Relaxed structures: Ba5P4

In Ba5P4, every P atom was replaced by N or Bi. Each began in the structure of Ba5P4, and the atoms and the lattice relaxed within its symmetry.

Ba5P4 (Cmce), relaxed in r2SCAN (VASP):
{"group": "Cmce", "cell": {"a": 16.618, "b": 8.39, "c": 8.476}, "sites": [["Ba", "4a", 0, 0, 0], ["Ba", "16g", 0.1474, 0.1676, 0.3372], ["P", "8d", 0.1968, 0, 0], ["P", "8f", 0, 0.097, 0.5952]]}

Ba5P4 (Cmce), relaxed in PBEsol (VASP):
{"group": "Cmce", "cell": {"a": 16.345, "b": 8.257, "c": 8.341}, "sites": [["Ba", "4a", 0, 0, 0], ["Ba", "16g", 0.1469, 0.1685, 0.3359], ["P", "8d", 0.1978, 0, 0], ["P", "8f", 0, 0.0983, 0.5962]]}

Ba5N4 (Cmce), unstable to distortion according to a learned potential, relaxed in PBEsol (VASP):
{"group": "Cmce", "cell": {"a": 14.548, "b": 6.776, "c": 7.941}, "sites": [["Ba", "4a", 0, 0, 0], ["Ba", "16g", 0.1516, 0.1705, 0.349], ["N", "8d", 0.2046, 0, 0], ["N", "8f", 0, 0.0963, 0.5304]]}

Ba5Bi4 (Cmce), relaxed in PBEsol (VASP):
{"group": "Cmce", "cell": {"a": 17.841, "b": 9.119, "c": 9.158}, "sites": [["Ba", "4a", 0, 0, 0], ["Ba", "16g", 0.1453, 0.1691, 0.3345], ["Bi", "8d", 0.1994, 0, 0], ["Bi", "8f", 0, 0.1184, 0.6187]]}
